Crystal record: SnSi2Ge3 (Pmn21)

The starting structure is that of Ge (Fd-3m), with 1/3 of the Ge replaced by Si and 1/6 of the Ge replaced by Sn in one ordered arrangement.

We optimised the atoms and lattice with plane-wave PBE in VASP, keeping the symmetry. We then ran the hybrid HSE06@PBE (GPAW) on the result. For comparison we relaxed it with the machine-learned potential SevenNet-l3i5.

Computing times, on virtual CPUs of a shared server
Method | k-points | One run
PBE (VASP) | 6×2×4 | not given
GLLB-SC (GPAW) | 6×2×4 | 87 s on 2 CPUs
HSE06@PBE (GPAW) | 3×1×2 | 50 s on 2 CPUs
SevenNet-l3i5 | n/a | under 1 s on 1 CPU
One run is the wall time to compute the 12-atom cell from scratch, at fixed geometry with those k-points, plus any analysis of its bands, orbitals and charges, which differs between methods.

The HSE06@PBE k-mesh misses a band edge, which was reached by a step of 0.54 eV along the PBE bands.

The crystal is orthorhombic (Pmn21). Its primitive cell in POSCAR format:
SnSi2Ge3
1.0
4.1088 0 0
0 12.2918 0
0 0 5.7922
Si Ge Sn
4 6 2
Direct
0 0.582 0.9948
0.5 0.418 0.4948
0.5 0.2547 0.2793
0 0.7453 0.7793
0.5 0.5715 0.2291
0 0.4285 0.7291
0.5 0.0861 0.4974
0 0.0766 0.7418
0 0.9139 0.9974
0.5 0.9234 0.2418
0 0.2542 0.0075
0.5 0.7458 0.5075

Band gap (eV): PBE gives 0.24, HSE06@PBE gives 0.83
Formation energy (eV/atom): PBE gives 0.059, SevenNet-l3i5 gives 0.046
Volume per atom (Å³): PBE gives 24.38, SevenNet-l3i5 gives 24.21
Bulk modulus (GPa): PBE gives 63, SevenNet-l3i5 gives 66

The PBE gap is so narrow that the bands may be crossed or inverted.

At 0 K, PBE finds no imaginary vibration at the zone centre. In PBE it is unstable against its elements.